Relaxed structures: HfTi3Sn2

The Ti and Hf atoms of HfTi3Sn2 were arranged in different patterns on the sites that they share. All patterns used one cell of 12 atoms with 8 of these sites, and the atoms and the lattice relaxed.

HfTi3Sn2 (P-6m2), relaxed in r2SCAN (VASP):
{"group": "P-6m2", "cell": {"a": 4.825, "c": 5.701}, "sites": [["Hf", "1f", "2/3", "1/3", 0.5], ["Sn", "1d", "1/3", "2/3", 0.5], ["Sn", "1e", "2/3", "1/3", 0], ["Ti", "1c", "1/3", "2/3", 0], ["Ti", "2g", 0, 0, 0.2485]]}

HfTi3Sn2 (P-6m2), relaxed in PBEsol (GPAW):
{"group": "P-6m2", "cell": {"a": 4.783, "c": 5.649}, "sites": [["Hf", "1f", "2/3", "1/3", 0.5], ["Sn", "1d", "1/3", "2/3", 0.5], ["Sn", "1e", "2/3", "1/3", 0], ["Ti", "1c", "1/3", "2/3", 0], ["Ti", "2g", 0, 0, 0.2481]]}

HfTi3Sn2 (P-3m1), P-3m1 order with 57% unlike pairs, relaxed in r2SCAN (VASP):
{"group": "P-3m1", "cell": {"a": 4.785, "c": 5.714}, "sites": [["Hf", "1a", 0, 0, 0], ["Sn", "2d", "1/3", "2/3", 0.7465], ["Ti", "1b", 0, 0, 0.5], ["Ti", "2d", "1/3", "2/3", 0.2517]]}

HfTi3Sn2 (P-3m1), P-3m1 order with 57% unlike pairs, relaxed in PBEsol (GPAW):
{"group": "P-3m1", "cell": {"a": 4.745, "c": 5.659}, "sites": [["Hf", "1a", 0, 0, 0], ["Sn", "2d", "1/3", "2/3", 0.7447], ["Ti", "1b", 0, 0, 0.5], ["Ti", "2d", "1/3", "2/3", 0.2493]]}

HfTi3Sn2 (P-3m1), P-3m1 order with 43% unlike pairs, relaxed in PBEsol (GPAW):
{"group": "P-3m1", "cell": {"a": 4.784, "c": 11.277}, "sites": [["Hf", "2d", "1/3", "2/3", 0.3764], ["Sn", "2d", "1/3", "2/3", 0.1209], ["Sn", "2d", "1/3", "2/3", 0.6309], ["Ti", "1a", 0, 0, 0], ["Ti", "1b", 0, 0, 0.5], ["Ti", "2c", 0, 0, 0.245], ["Ti", "2d", "1/3", "2/3", 0.8757]]}

HfTi3Sn2 (P3m1), relaxed in PBEsol (GPAW):
{"group": "P3m1", "cell": {"a": 4.767, "c": 11.287}, "sites": [["Hf", "1b", "1/3", "2/3", 0.8788], ["Hf", "1c", "2/3", "1/3", 0.7472], ["Sn", "1a", 0, 0, 0.3749], ["Sn", "1a", 0, 0, 0.8784], ["Sn", "1b", "1/3", "2/3", 0.1318], ["Sn", "1b", "1/3", "2/3", 0.6191], ["Ti", "1a", 0, 0, 0.1267], ["Ti", "1a", 0, 0, 0.624], ["Ti", "1b", "1/3", "2/3", 0.3749], ["Ti", "1c", "2/3", "1/3", 0.0078], ["Ti", "1c", "2/3", "1/3", 0.2531], ["Ti", "1c", "2/3", "1/3", 0.4943]]}
